Monoclinic Zn3Pt2Ga4 from first principles

This crystal was built from Mg3Pt2Ga4 (C2/m) by replacing Mg by Zn.

Method
We optimised the atoms and lattice with plane-wave r2SCAN in VASP, keeping the symmetry. For comparison we relaxed it with the machine-learned potential PET-OMat-S.

Computing times, on virtual CPUs of a shared Intel Xeon server
Method | k-points | One run
r2SCAN (VASP) | 9×9×5 | not given
r2SCAN (GPAW) | 9×9×5 | 5.2 min on 8 CPUs
OFR2 (VASP) | 9×9×5 | not given
PET-OMat-S | n/a | under 1 s on 1 CPU
One run is the wall time to compute the 9-atom cell from scratch, at fixed geometry with those k-points, plus any analysis of its bands, orbitals and charges, which differs between methods.

The cell's proportions changed by 59% as it relaxed. A machine-learned potential finds that this structure, once disturbed, distorts and gains at least 24 meV per atom. The density of states is a broadened average over interpolated bands, and can be 20% or more from the value at the Fermi level itself.

Structure
data_Zn3Pt2Ga4
_symmetry_space_group_name_H-M 'C2/m'
_symmetry_Int_Tables_number 12
_cell_length_a 7.765
_cell_length_b 4.479
_cell_length_c 8.635
_cell_angle_alpha 90
_cell_angle_beta 107.84
_cell_angle_gamma 90
loop_
_atom_site_label
_atom_site_fract_x
_atom_site_fract_y
_atom_site_fract_z
Zn1 0 0 0
Zn2 0.0728 0 0.7157
Ga1 0.2984 0 0.3941
Ga2 0.339 0 0.0135
Pt1 0.5983 0 0.2925

Properties
Formation energy (eV/atom): r2SCAN gives −0.313, PET-OMat-S gives −0.292
Volume per atom (Å³): r2SCAN gives 15.88, PET-OMat-S gives 16.57
Bulk modulus (GPa): PET-OMat-S gives 89
Density of states at E_F (states/eV per atom): r2SCAN gives 0.29

It has no band gap in r2SCAN.

Stability
At 0 K, PET-OMat-S finds it unstable, with imaginary vibration at the zone centre (down to 55i cm⁻¹).